Relaxed structures from a DFT study of Mg on Ca's site in CaF2 (Fm-3m)

They can include metastable forms and reference structures, such as a clean host or a free molecule. Learned potentials proposed many of the starting structures, and made any amorphous part.

A periodic cell (Ca19F40Mg), relaxed in DD-RSH-CAM:
60
Lattice="-2.7192 5.4383 8.1575 8.1575 5.4383 2.7192 -8.1575 5.4383 -2.7192" pbc="T T T"
F -6.969 6.634 -1.527
F -4.071 4.086 -1.355
F -4.144 6.813 -1.347
Ca -2.7 2.701 0.034
Ca -5.463 5.422 -0.021
Ca -0.006 5.448 0.008
Ca -2.721 8.18 -0.009
Mg -0.023 10.845 0.019
F -1.228 9.681 1.232
F -6.795 6.814 1.302
F 1.347 4.016 1.363
F -4.083 4.074 1.364
F -1.365 4.133 1.385
F 4.055 4.088 1.371
F -4.087 6.799 1.386
F 1.376 6.762 1.369
F -1.361 6.872 1.352
F -4.033 9.512 1.376
F 1.368 9.485 1.379
Ca -0.029 2.705 2.712
Ca 2.715 5.43 2.733
Ca -2.733 5.458 2.73
Ca -5.447 8.165 2.729
Ca 0.011 8.186 2.705
Ca -2.707 10.906 2.72
F -1.373 6.803 4.045
F -1.369 9.517 4.04
F -1.364 4.077 4.134
F 1.367 4.09 4.084
F -4.096 6.815 4.15
F 1.342 6.816 4.082
F 4.048 6.791 4.084
F 6.744 6.854 4.141
F -6.862 9.513 4.077
F -4.102 9.53 4.088
F 1.35 9.537 4.096
F -1.36 12.243 4.118
F -4.073 12.257 4.092
F -9.675 9.702 4.233
Ca 2.711 8.164 5.447
Ca -5.45 10.869 5.439
Ca -0.001 10.899 5.444
Ca -0.03 5.471 5.456
Ca -2.702 8.147 5.457
Ca -2.744 13.629 5.472
F -1.303 6.882 6.731
F 1.383 6.791 6.809
F -4.081 9.456 6.81
F 1.35 9.514 6.811
F 4.074 9.536 6.798
F -1.37 9.584 6.789
F -4.109 12.2 6.804
F 1.351 12.238 6.789
F -1.374 12.321 6.819
F -3.916 6.637 6.973
Ca -0.032 8.142 8.137
Ca 2.731 10.861 8.193
Ca -0.017 13.624 8.181
F 4.051 9.486 9.521
F 1.411 12.252 9.52
